Computed properties of Hg6CdSb (Pmm2)

Hg6CdSb was modelled from Hg6AlSb (Pmm2; itself made from Ag3Sn by substitution) by replacing Al by Cd.

VASP relaxed the cell in PBE, with PBE PAW potentials (Cd, Sb, Hg), a 450 eV cutoff, Gaussian smearing of 0.1 eV. A copy was also relaxed with the machine-learned potential MACE-MPA-0.

Computing times, on virtual CPUs of a shared server
Method | k-points | One run
PBE (VASP) | 9×6×5 | 4.4 min on 1 CPU
MACE-MPA-0 | n/a | under 1 s on 1 CPU
One run is the wall time to compute the 8-atom cell from scratch, at fixed geometry with those k-points, plus any analysis of its bands, orbitals and charges, which differs between methods.

A machine-learned potential finds that this structure, once disturbed, distorts and gains at least 36 meV per atom. Relaxed with PBE (Quantum ESPRESSO) in place of PBE (VASP), this cell has proportions that differ by 14%, so its geometry is uncertain. The density of states is a broadened average over interpolated bands, and can be 20% or more from the value at the Fermi level itself.

{"space_group": "Pmm2 (No. 25)", "abc_angstrom": [4.347, 7.006, 7.248], "angles": [90, 90, 90], "sites": [["Cd", "1a", 0, 0, 0.2696], ["Sb", "1d", 0.5, 0.5, 0.7299], ["Hg", "1c", 0.5, 0, 0.5704], ["Hg", "1b", 0, 0.5, 0.4187], ["Hg", "2g", 0, 0.2111, 0.8447], ["Hg", "2h", 0.5, 0.282, 0.161]]}

At 0 K, MACE-MPA-0 finds a vibration that is very soft or unstable. In PBE it is unstable against its elements.

Property | Method and value
Formation energy (eV/atom) | PBE gives 0.079, MACE-MPA-0 gives 0.069
Volume per atom (Å³) | PBE gives 27.59, MACE-MPA-0 gives 27.38
Density of states at E_F (states/eV per atom) | PBE gives 0.41

It has no band gap in PBE. In Quantum ESPRESSO, PBE gives a volume per atom of 27.01 Å³.